Relaxed structures: La2AsSe

In La2AsSe, every Se atom was replaced by S or Te. Each began in the structure of La2AsSe, and the atoms and the lattice relaxed within its symmetry.

La2AsSe (P4/mmm), relaxed in LDA (Quantum ESPRESSO):
{"group": "P4/mmm", "cell": {"a": 4.259, "c": 6.019}, "sites": [["As", "1b", 0, 0, 0.5], ["La", "1a", 0, 0, 0], ["La", "1d", 0.5, 0.5, 0.5], ["Se", "1c", 0.5, 0.5, 0]]}

La2AsSe (P4/mmm), relaxed in MS1 (VASP):
{"group": "P4/mmm", "cell": {"a": 4.338, "c": 6.131}, "sites": [["As", "1b", 0, 0, 0.5], ["La", "1a", 0, 0, 0], ["La", "1d", 0.5, 0.5, 0.5], ["Se", "1c", 0.5, 0.5, 0]]}

La2AsS (P4/mmm), relaxed in PBEsol (VASP):
{"group": "P4/mmm", "cell": {"a": 4.219, "c": 5.964}, "sites": [["As", "1b", 0, 0, 0.5], ["La", "1a", 0, 0, 0], ["La", "1d", 0.5, 0.5, 0.5], ["S", "1c", 0.5, 0.5, 0]]}

La2AsS (P4/mmm), relaxed in LDA (Quantum ESPRESSO):
{"group": "P4/mmm", "cell": {"a": 4.192, "c": 5.925}, "sites": [["As", "1b", 0, 0, 0.5], ["La", "1a", 0, 0, 0], ["La", "1d", 0.5, 0.5, 0.5], ["S", "1c", 0.5, 0.5, 0]]}

La2AsTe (P4/mmm), relaxed in LDA (Quantum ESPRESSO):
{"group": "P4/mmm", "cell": {"a": 4.392, "c": 6.21}, "sites": [["As", "1b", 0, 0, 0.5], ["La", "1a", 0, 0, 0], ["La", "1d", 0.5, 0.5, 0.5], ["Te", "1c", 0.5, 0.5, 0]]}

La2AsTe (P4/mmm), relaxed in MS1 (VASP):
{"group": "P4/mmm", "cell": {"a": 4.47, "c": 6.325}, "sites": [["As", "1b", 0, 0, 0.5], ["La", "1a", 0, 0, 0], ["La", "1d", 0.5, 0.5, 0.5], ["Te", "1c", 0.5, 0.5, 0]]}

La2AsTe (P4/mmm), held on the lattice of La2AsSe, relaxed in r2SCAN (VASP):
{"group": "P4/mmm", "cell": {"a": 4.346, "c": 6.142}, "sites": [["As", "1b", 0, 0, 0.5], ["La", "1a", 0, 0, 0], ["La", "1d", 0.5, 0.5, 0.5], ["Te", "1c", 0.5, 0.5, 0]]}

La2AsTe (P4/mmm), held on the lattice of La2AsSe, relaxed in PBEsol (VASP):
{"group": "P4/mmm", "cell": {"a": 4.288, "c": 6.06}, "sites": [["As", "1b", 0, 0, 0.5], ["La", "1a", 0, 0, 0], ["La", "1d", 0.5, 0.5, 0.5], ["Te", "1c", 0.5, 0.5, 0]]}

La2AsTe (P4/mmm), held on the lattice of La2AsSe, relaxed in LDA (Quantum ESPRESSO):
{"group": "P4/mmm", "cell": {"a": 4.259, "c": 6.019}, "sites": [["As", "1b", 0, 0, 0.5], ["La", "1a", 0, 0, 0], ["La", "1d", 0.5, 0.5, 0.5], ["Te", "1c", 0.5, 0.5, 0]]}
